Relaxed structures: TaWMo2N4

The amount of B in TaWMo2N4 was varied, by putting it in place of one N atom (next to 3 Mo and 3 W) in cells of 32 and 8 atoms. In each cell the atoms and the lattice relaxed.

B substituting for N (next to 3 Mo and 3 W) in TaWMo2N4 (P3m1), 6.25% B, relaxed in PBEsol (VASP):
{"group": "P3m1", "cell": {"a": 5.719, "c": 11.455}, "sites": [["B", "1a", 0, 0, 0.3764], ["Mo", "1c", "2/3", "1/3", 0.5015], ["Mo", "1c", "2/3", "1/3", 0.7461], ["Mo", "3d", 0.1665, 0.333, 0.747], ["Mo", "3d", 0.1677, 0.3354, 0.5014], ["N", "1a", 0, 0, 0.1335], ["N", "1b", "1/3", "2/3", 0.6332], ["N", "1b", "1/3", "2/3", 0.8682], ["N", "3d", 0.0018, 0.5009, 0.3705], ["N", "3d", 0.3332, 0.1666, 0.6266], ["N", "3d", 0.3336, 0.1668, 0.8668], ["N", "3d", 0.502, 0.0039, 0.1328], ["Ta", "1c", "2/3", "1/3", 0.9982], ["Ta", "3d", 0.1665, 0.333, 0.9987], ["W", "1c", "2/3", "1/3", 0.2533], ["W", "3d", 0.1672, 0.3344, 0.2527]]}

B substituting for N (next to 3 Mo and 3 W) in TaWMo2N4 (P3m1), 25% B, relaxed in PBEsol (VASP):
8
Lattice="0 2.4969 -1.4416 0 -2.4969 -1.4416 -11.5292 0 0" pbc="T T T"
N -10.021 -0.832 -1.442
N -7.299 -0.832 -1.442
B -4.335 0.832 -1.442
N -1.453 0.832 -1.442
Ta -11.489 0 0
Mo -8.628 0 0
Mo -5.796 0 0
W -2.86 0 0
